Computed properties of Mg12Zn2In3Ga (P-6)

Mg12Zn2In3Ga was modelled from Mg6CuGa2 (P-62m) by replacing Cu by Zn, then replacing 75% of the Ga by In in an ordered pattern.

Method
Structure relaxed by r2SCAN in our DFT code. Relaxed separately: the machine-learned potential SevenNet-0 and LDA (VASP).

Computing times, on virtual CPUs of a shared AMD EPYC server
Method | k-points | One run
r2SCAN (our DFT code) | 5×5×5 | 1.9 min on 1 CPU
r2SCAN (VASP) | 5×5×5 | not given
LDA (VASP) | 5×5×5 | not given
MVS (VASP) | 5×5×5 | not given
MS2 (VASP) | 5×5×5 | not given
HSE06 (our DFT code) | 5×5×5 | 2.4 min on 12 CPUs
SevenNet-0 | n/a | under 1 s on 1 CPU
One run is the wall time to compute the 18-atom cell from scratch, at fixed geometry with those k-points, plus any analysis of its bands, orbitals and charges, which differs between methods.

The density of states is a broadened average over interpolated bands, and can be 20% or more from the value at the Fermi level itself. The k-mesh alone can make changes of about 3% in the density of states, so its trend here is hardly resolved.

Structure
The crystal is hexagonal (P-6). Its primitive cell in POSCAR format:
Mg12Zn2In3Ga
1.0
0 0 6.742
8.0332 0 0
-4.0166 6.957 0
Mg Zn In Ga
12 2 3 1
Direct
0.9954 0.0065 0.6336
0.5046 0.0065 0.6336
0.9954 0.6271 0.9935
0.5046 0.6271 0.9935
0.9954 0.3664 0.3729
0.5046 0.3664 0.3729
0.25 0.9974 0.2504
0.75 0.0066 0.2907
0.25 0.2529 0.0026
0.75 0.2841 0.9934
0.25 0.7496 0.7471
0.75 0.7093 0.7159
0.9646 0 0
0.5354 0 0
0.25 0.6667 0.3333
0.75 0.6667 0.3333
0.25 0.3333 0.6667
0.75 0.3333 0.6667

Properties
Formation energy (eV/atom): r2SCAN gives −0.114, SevenNet-0 gives −0.087, LDA gives −0.122
Volume per atom (Å³): r2SCAN gives 20.93, SevenNet-0 gives 21.65, LDA gives 19.98
Bulk modulus (GPa): SevenNet-0 gives 41
Density of states within 0.4 eV of E_F (states/eV per atom): r2SCAN gives 0.36, LDA gives 0.38

It has no band gap in r2SCAN. It has none in HSE06 either.

Stability
At 0 K, SevenNet-0 finds a vibration that is very soft or unstable.